Zr5Pt (Cmmm)

Zr5Pt was modelled from Ti5Pt (Cmmm) by replacing Ti by Zr.

r2SCAN: meta-GGA DFT (VASP), gave the structure
PBEsol: plane-wave DFT (VASP), relaxed for itself
PET-OMat-S: machine-learned potential, relaxed for itself

Computing times, on virtual CPUs of a shared Intel Xeon server
Method | k-points | One run
r2SCAN (VASP) | 10×10×12 | not given
r2SCAN (GPAW) | 10×10×12 | 14 min on 8 CPUs
PBEsol (VASP) | 10×10×12 | not given
MS-B86bl (VASP) | 10×10×12 | not given
PET-OMat-S | n/a | under 1 s on 1 CPU
One run is the wall time to compute the 6-atom cell from scratch, at fixed geometry with those k-points, plus any analysis of its bands, orbitals and charges, which differs between methods.

The density of states is a broadened average over interpolated bands, and can be 20% or more from the value at the Fermi level itself.

Property | r2SCAN | PBEsol | PET-OMat-S
Formation energy (eV/atom) | −0.349 | −0.342 | −0.329
Volume per atom (Å³) | 21.30 | 20.51 | 21.37
Bulk modulus (GPa) | n/a | n/a | 97
Density of states within 0.4 eV of E_F (states/eV per atom) | 1.05 | 1.13 | n/a

It has no band gap in r2SCAN, and the states at the Fermi level are mainly Zr d.

At 0 K, PET-OMat-S finds it unstable, with imaginary vibration in a supercell of 24 atoms (down to 36i cm⁻¹).

{"space_group": "Cmmm (No. 65)", "abc_angstrom": [4.751, 14.819, 3.63], "angles": [90, 90, 90], "sites": [["Zr", "2a", 0, 0, 0], ["Zr", "4i", 0, 0.3512, 0], ["Zr", "4j", 0, 0.1775, 0.5], ["Pt", "2c", 0, 0.5, 0.5]]}